AuSbAsI (R3m)

The starting structure is that of HgTe (F-43m), with Hg replaced by equal parts of Au and Sb and Te replaced by equal parts of As and I in one ordered arrangement.

How was it computed?
VASP relaxed the cell in PBEsol, with PBE PAW potentials (As, Sb, I, Au), a 450 eV cutoff, Gaussian smearing of 0.1 eV. A copy was also relaxed with the machine-learned potential PET-MAD-S 1.6.

Computing times, on virtual CPUs of a shared server
Method | k-points | One run
PBEsol (VASP) | 11×11×11 | 3.3 min on 1 CPU
TPSS (VASP) | 11×11×11 | 6.6 min on 2 CPUs
PET-MAD-S 1.6 | n/a | under 1 s on 1 CPU
One run is the wall time to compute the 4-atom cell from scratch, at fixed geometry with those k-points, plus any analysis of its bands, orbitals and charges, which differs between methods.

A machine-learned potential finds that this structure, once disturbed, distorts and gains at least 15 meV per atom. The density of states is a broadened average over interpolated bands, and can be 20% or more from the value at the Fermi level itself. The formation energy's elemental references include the I2 molecule. The Fermi velocity is from interpolated bands, which at times puts it 10 to 20% too low.

Where are the atoms?
The crystal is trigonal (R3m). Its primitive cell in POSCAR format:
AuSbAsI
1.0
3.9412 0 0
-1.9706 -3.4132 0
0 2.2755 -7.7949
As Sb I Au
1 1 1 1
Direct
0.1637 0.3274 0.491
0.0389 0.0779 0.1168
0.6053 0.2105 0.8158
0.4421 0.8842 0.3263

What does the calculation predict?
Formation energy (eV/atom): PBEsol gives 0.008, PET-MAD-S 1.6 gives 0.094
Volume per atom (Å³): PBEsol gives 26.21, PET-MAD-S 1.6 gives 28.57
Density of states at E_F (states/eV per atom): PBEsol gives 0.62
Mean Fermi velocity (10⁵ m/s): PBEsol gives 5.8

It has no band gap in PBEsol.

What is known of its stability?
At 0 K, PET-MAD-S 1.6 finds almost no stiffness against one strain.